Relaxed structures: La2O3

A uniaxial stress strained La2O3 along [0001]. Positive strain is tensile. The atoms and the rest of the lattice relaxed, so that the only stress is the imposed one.

La2O3 (P-3m1), relaxed in PBE (VASP):
{"group": "P-3m1", "cell": {"a": 3.938, "c": 6.182}, "sites": [["La", "2d", "1/3", "2/3", 0.2473], ["O", "1a", 0, 0, 0], ["O", "2d", "1/3", "2/3", 0.6454]]}

La2O3 (P-3m1), -2% uniaxial strain along [0001], relaxed in PBE (VASP):
{"group": "P-3m1", "cell": {"a": 3.958, "c": 6.059}, "sites": [["La", "2d", "1/3", "2/3", 0.2459], ["O", "1a", 0, 0, 0], ["O", "2d", "1/3", "2/3", 0.6472]]}

La2O3 (P-3m1), -1% uniaxial strain along [0001], relaxed in PBE (VASP):
{"group": "P-3m1", "cell": {"a": 3.948, "c": 6.121}, "sites": [["La", "2d", "1/3", "2/3", 0.2467], ["O", "1a", 0, 0, 0], ["O", "2d", "1/3", "2/3", 0.6462]]}

La2O3 (P-3m1), +1% uniaxial strain along [0001], relaxed in PBE (VASP):
{"group": "P-3m1", "cell": {"a": 3.928, "c": 6.244}, "sites": [["La", "2d", "1/3", "2/3", 0.2479], ["O", "1a", 0, 0, 0], ["O", "2d", "1/3", "2/3", 0.6446]]}

La2O3 (P-3m1), +2% uniaxial strain along [0001], relaxed in PBE (VASP):
{"group": "P-3m1", "cell": {"a": 3.919, "c": 6.306}, "sites": [["La", "2d", "1/3", "2/3", 0.2484], ["O", "1a", 0, 0, 0], ["O", "2d", "1/3", "2/3", 0.644]]}

La2O3 (P-3m1), +2% uniaxial strain along [0001], other dimensions held, relaxed in PBE (VASP):
{"group": "P-3m1", "cell": {"a": 3.938, "c": 6.306}, "sites": [["La", "2d", "1/3", "2/3", 0.2489], ["O", "1a", 0, 0, 0], ["O", "2d", "1/3", "2/3", 0.6442]]}
